Relaxed structures: GeSi5

The amount of As in GeSi5 was varied, by putting it in place of one Si atom (site 4 of 5) in cells of 36, 24 and 12 atoms. In each cell the atoms and the lattice relaxed.

As substituting for Si (site 4 of 5) in GeSi5 (C2/m), 3.33% As, relaxed in PBEsol (GPAW):
36
Lattice="0 -9.2253 -0.0388 5.8096 1.9412 -6.8983 5.8096 -1.9412 6.8983" pbc="T T T"
Si 5.81 -1.607 -6.427
Si 5.81 -5.367 -5.701
Ge 3.879 0.834 -4.16
Ge 7.74 0.834 -4.16
Si 5.81 -4.321 -3.577
Si 3.889 -2.959 -3.36
Si 7.73 -2.959 -3.36
Ge 5.81 -8.126 -2.768
Si 1.938 -5.919 -1.827
Si 5.81 -5.923 -1.833
Si 9.681 -5.919 -1.827
Si 3.877 -1.914 -1.234
Si 7.742 -1.914 -1.234
Si 1.954 -0.564 -1.024
Si 5.81 -0.581 -1.017
Si 9.665 -0.564 -1.024
Si 3.877 -5.681 -0.514
Si 7.743 -5.681 -0.514
Si 3.86 -3.563 0.474
Si 7.759 -3.563 0.474
Si 1.929 -8.651 0.991
Si 5.81 -8.662 0.991
Si 9.69 -8.651 0.991
Si 3.874 -7.326 1.189
Si 7.745 -7.326 1.189
Si 5.81 -3.262 1.742
Si 1.933 -3.302 1.792
Si 9.686 -3.302 1.792
Ge 5.81 -1.105 2.758
Si 3.805 -6.287 3.305
Si 7.814 -6.287 3.305
As 5.81 -4.915 3.536
Ge 3.864 -10.055 4.121
Ge 7.755 -10.055 4.121
Si 5.81 -3.8 5.714
Si 5.81 -7.61 6.381

As substituting for Si (site 4 of 5) in GeSi5 (C2/m), 5% As, relaxed in PBEsol (GPAW):
24
Lattice="1.9565 1.9693 -6.904 7.8018 0.0043 -0.0057 3.8959 -9.1858 0.005" pbc="T T T"
Si 5.846 -1.569 -6.413
Si 9.766 -1.574 -6.41
Si 11.704 -6.651 -5.87
Si 7.798 -6.642 -5.869
Si 5.846 -5.327 -5.683
Si 9.755 -5.323 -5.699
Si 3.911 -1.334 -5.105
Si 7.807 -1.299 -5.146
Ge 3.904 0.86 -4.161
Ge 7.804 0.868 -4.145
Si 5.772 -4.305 -3.558
Si 9.842 -4.3 -3.577
As 7.808 -2.964 -3.358
Si 3.905 -2.907 -3.346
Ge 5.854 -8.076 -2.736
Ge 9.746 -8.072 -2.738
Si 5.838 -5.878 -1.796
Si 9.759 -5.869 -1.811
Si 3.897 -1.889 -1.214
Si 7.799 -1.861 -1.171
Si 1.955 -0.563 -1.022
Si 5.842 -0.566 -1.027
Si 3.893 -5.657 -0.489
Si 7.803 -5.651 -0.512

As substituting for Si (site 4 of 5) in GeSi5 (C2/m), 10% As, relaxed in PBEsol (GPAW):
12
Lattice="-3.9025 0 0 1.9513 1.9279 -6.9123 0 -9.2119 -0.0527" pbc="T T T"
Si -1.951 -1.642 -6.429
Si 0 -6.713 -5.928
Si -1.951 -5.384 -5.757
Si 0 -1.332 -5.167
Ge 0 0.832 -4.147
Si -1.951 -4.374 -3.634
As 0 -2.969 -3.366
Ge -1.951 -8.112 -2.789
Si -1.951 -5.91 -1.851
Si 0 -1.867 -1.159
Si -1.951 -0.567 -1.014
Si 0 -5.668 -0.55
